Relaxed structures: MgO

In strained MgO, one O atom in 16 was replaced by N, P or Cl. All runs used one cell of 32 atoms, in which the atoms and the lattice normal to the strained plane relaxed.

N substituting for O in MgO (R-3m), under -2.4% of biaxial strain in the (111) plane, 1 in 16, spin-polarized, relaxed in PBE (VASP):
{"group": "R-3m", "cell": {"a": 11.724, "c": 7.472}, "sites": [["Mg", "3a", 0, 0, 0], ["Mg", "9e", 0, 0.5, 0], ["Mg", "18f", 0, 0.25, 0], ["Mg", "18h", 0.0834, 0.1668, 0.6699], ["N", "3b", 0, 0, 0.5], ["O", "9d", 0, 0.5, 0.5], ["O", "18g", 0, 0.2503, 0.5], ["O", "18h", 0.084, 0.168, 0.1641]]}

P substituting for O in MgO (R-3m), under -2.4% of biaxial strain in the (111) plane, 1 in 16, spin-polarized, relaxed in PBE (VASP):
{"group": "R-3m", "cell": {"a": 11.724, "c": 7.696}, "sites": [["Mg", "3a", 0, 0, 0], ["Mg", "9e", 0, 0.5, 0], ["Mg", "18f", 0, 0.2503, 0], ["Mg", "18h", 0.0886, 0.1771, 0.6862], ["O", "9d", 0, 0.5, 0.5], ["O", "18g", 0, 0.2544, 0.5], ["O", "18h", 0.085, 0.17, 0.1578], ["P", "3b", 0, 0, 0.5]]}

Cl substituting for O in MgO (R-3m), under -2.4% of biaxial strain in the (111) plane, 1 in 16, relaxed in PBE (VASP):
{"group": "R-3m", "cell": {"a": 11.724, "c": 7.699}, "sites": [["Cl", "3b", 0, 0, 0.5], ["Mg", "3a", 0, 0, 0], ["Mg", "9e", 0, 0.5, 0], ["Mg", "18f", 0, 0.2501, 0], ["Mg", "18h", 0.0902, 0.1805, 0.6837], ["O", "9d", 0, 0.5, 0.5], ["O", "18g", 0, 0.2499, 0.5], ["O", "18h", 0.0833, 0.1666, 0.166]]}
